Computed properties of Pd4AgHg2 (Immm)

Pd4AgHg2 was built from Pd4Ag3 (Immm) by replacing 66.7% of the Ag by Hg in an ordered pattern.

Method
The DFT code relaxed the cell in r2SCAN, with the DFT code's soft PAW datasets, plane waves to 500 eV, Gaussian smearing of 0.1 eV. A copy was also relaxed with PBEsol and the machine-learned potential SevenNet-l3i5.

Computing times, on virtual CPUs of a shared AMD EPYC server
Method | k-points | One run
r2SCAN | 14×14×14 | 2.4 min on 2 CPUs
PBEsol | 14×14×14 | 83 s on 2 CPUs
SevenNet-l3i5 | n/a | under 1 s on 1 CPU
One run is the wall time to compute the 7-atom cell from scratch, at fixed geometry with those k-points, plus any analysis of its bands, orbitals and charges, which differs between methods.

The density of states is a broadened average over interpolated bands, and can be 20% or more from the value at the Fermi level itself.

Structure
The crystal is orthorhombic (Immm). Its primitive cell in extended XYZ format, in Å:
7
Lattice="-3.0404 0 0 0 3.7886 0 1.5202 -1.8943 -10.1364" pbc="T T T"
Pd -1.52 1.894 -4.346
Pd 0 0 -5.791
Pd -1.52 1.894 -1.446
Pd 0 0 -8.691
Ag 0 0 0
Hg -1.52 1.894 -7.218
Hg 0 0 -2.919

Properties
Formation energy (eV/atom): r2SCAN gives −0.184, PBEsol gives −0.179, SevenNet-l3i5 gives −0.155
Volume per atom (Å³): r2SCAN gives 16.68, PBEsol gives 16.17, SevenNet-l3i5 gives 17.30
Bulk modulus (GPa): r2SCAN gives 138, PBEsol gives 157, SevenNet-l3i5 gives 126
Density of states within 0.4 eV of E_F (states/eV per atom): r2SCAN gives 0.31, PBEsol gives 0.39
Shear modulus (GPa): r2SCAN gives 39, PBEsol gives 45, SevenNet-l3i5 gives 33
Debye temperature from elasticity (K): r2SCAN gives 225, PBEsol gives 240, SevenNet-l3i5 gives 208

It has no band gap in r2SCAN.

Stability
At 0 K, PBEsol finds no imaginary vibration at the zone centre. Its r2SCAN energy of mixing from Pd4Ag3 and Pd4Hg3 in the Immm structure is −23 meV/atom.